Ag3AsSSe3 (Cm)

This crystal was modelled from Cu3AsSSe3 (Cm) by replacing Cu by Ag.

Structure relaxed by PBEsol in the program VASP. Also run on that structure: the hybrid HSE06 (VASP) and r2SCAN (GPAW). Relaxed separately: the machine-learned potential PET-OMat-S.

Computing times, on virtual CPUs of a shared Intel Xeon server
Method | k-points | One run
PBEsol (VASP) | 8×8×7 | not given
r2SCAN (GPAW) | 8×8×7 | 6.9 min on 8 CPUs
HSE06 (VASP) | 4×4×4 | not given
PET-OMat-S | n/a | under 1 s on 1 CPU
One run is the wall time to compute the 8-atom cell from scratch, at fixed geometry with those k-points, plus any analysis of its bands, orbitals and charges, which differs between methods.

An atom moved by 1.0 Å as the cell relaxed, so its bonds may not be those that it was built with. The formation energy's elemental references include the S8 molecule.

The crystal is monoclinic, Cm (No. 8), with a = 8.796 Å, b = 8.130 Å, c = 6.864 Å, β = 129.5°. Its sites are S 2a (0.831, 0, 0.170); Ag 2a (0.078, 0, 0.945), 4b (0.472, 0.289, 0.496); As 2a (0.523, 0, 0.009); Se 2a (0.455, 0, 0.297), 4b (0.356, 0.239, 0.751). As has 1 S at 2.19 and 3 Se at 2.40 Å.

Property | Method and value
Band gap (eV) | PBEsol gives 0.00, HSE06 gives 0.83, r2SCAN gives 0.27
Formation energy (eV/atom) | PBEsol gives −0.039, PET-OMat-S gives −0.077
Volume per atom (Å³) | PBEsol gives 23.67, PET-OMat-S gives 25.81
Bulk modulus (GPa) | PET-OMat-S gives 30

It has no band gap in PBEsol.

At 0 K, PET-OMat-S finds no imaginary vibration in a supercell of 64 atoms.